Computed properties of SrCaNb2O6 (P4/mmm)

This crystal was built from SrCaTi2O6 (P4/mmm; itself made from SrTiO3 by substitution) by replacing Ti by Nb.

The geometry is from PBE (VASP, 520 eV cutoff) under symmetry constraints. Values from the machine-learned potential SevenNet-l3i5 follow a separate relaxation.

Computing times, on virtual CPUs of a shared Intel Xeon (Granite Rapids) server
Method | k-points | One run
PBE (VASP) | 6×6×9 | not given
r2SCAN (our DFT code) | 6×6×9 | 33 s on 1 CPU
HSE06 (our DFT code) | 4×4×5 | 3.5 min on 1 CPU
SevenNet-l3i5 | n/a | under 1 s on 1 CPU
One run is the wall time to compute the 10-atom cell from scratch, at fixed geometry with those k-points, plus any analysis of its bands, orbitals and charges, which differs between methods.

A machine-learned potential finds that this structure, once disturbed, distorts and gains at least 39 meV per atom. The density of states is a broadened average over interpolated bands, and can be 20% or more from the value at the Fermi level itself.

The crystal is tetragonal (P4/mmm). Its primitive cell in extended XYZ format, in Å:
10
Lattice="5.7113 0 0 0 5.7113 0 0 0 4.0448" pbc="T T T"
O 4.293 1.418 2.022
O 4.293 4.293 2.022
O 2.856 0 0
O 1.418 4.293 2.022
O 1.418 1.418 2.022
O 0 2.856 0
Ca 0 0 0
Nb 2.856 0 2.022
Nb 0 2.856 2.022
Sr 2.856 2.856 0

At 0 K, PBE in our DFT code finds it unstable, with imaginary vibration at the zone centre (down to 147i cm⁻¹).

Formation energy (eV/atom): PBE gives −2.812, SevenNet-l3i5 gives −2.703
Volume per atom (Å³): PBE gives 13.19, SevenNet-l3i5 gives 13.48
Density of states at E_F (states/eV per atom): PBE gives 0.26
Highest phonon at Γ (cm⁻¹): SevenNet-l3i5 gives 665

It has no band gap in PBE, and the states at the Fermi level are mainly Nb d.